Crystal record: Ba5Si (P4/mmm)

This crystal was built from Ba5Ga (P4/mmm) by replacing Ga by Si.

Method
We optimised the atoms and lattice with plane-wave r2SCAN in VASP, keeping the symmetry. We then ran the hybrid HSE06 (VASP) on the result. For comparison we relaxed it with PBEsol (VASP) and the machine-learned potential PET-OMat-S.

Computing times, on virtual CPUs of a shared Intel Xeon server
Method | k-points | One run
r2SCAN (VASP) | 9×9×2 | 3.3 min on 4 CPUs
PBEsol (VASP) | 9×9×2 | 4.5 min on 1 CPU
TPSS (VASP) | 9×9×2 | 36 min on 2 CPUs
HSE06 (VASP) | 8×8×2 | 12 min on 16 CPUs
HSEsol (VASP) | 8×8×2 | 12 min on 16 CPUs
PET-OMat-S | n/a | under 1 s on 1 CPU
One run is the wall time to compute the 6-atom cell from scratch, at fixed geometry with those k-points, plus any analysis of its bands, orbitals and charges, which differs between methods. HSE06 (VASP) takes its exact exchange from every second k-point along each axis. HSEsol (VASP) takes its exact exchange from every second k-point along each axis.

HSE06 tends to make a metal's bands too wide and its moments too large, so a GGA is often nearer to measurement. The density of states is a broadened average over interpolated bands, and can be 20% or more from the value at the Fermi level itself.

Structure
{"space_group": "P4/mmm (No. 123)", "abc_angstrom": [4.189, 4.189, 18.259], "angles": [90, 90, 90], "sites": [["Si", "1d", 0.5, 0.5, 0.5], ["Ba", "1a", 0, 0, 0], ["Ba", "2g", 0, 0, 0.4043], ["Ba", "2h", 0.5, 0.5, 0.1955]]}

Stability
At 0 K, PET-OMat-S finds no imaginary vibration in a supercell of 24 atoms.

Properties
Property | r2SCAN | HSE06 | PBEsol | PET-OMat-S
Formation energy (eV/atom) | −0.080 | n/a | −0.079 | −0.053
Volume per atom (Å³) | 53.39 | n/a | 47.77 | 52.60
Bulk modulus (GPa) | 12 | n/a | 12 | 11
Density of states at E_F (states/eV per atom) | 1.36 | 0.94 | 1.39 | n/a
Shear modulus (GPa) | 5 | n/a | 7 | 7
Debye temperature from elasticity (K) | 99 | n/a | 116 | 120

It has no band gap in r2SCAN, and the states at the Fermi level are mainly Ba d and Si p. It has none in HSE06 or HSEsol either.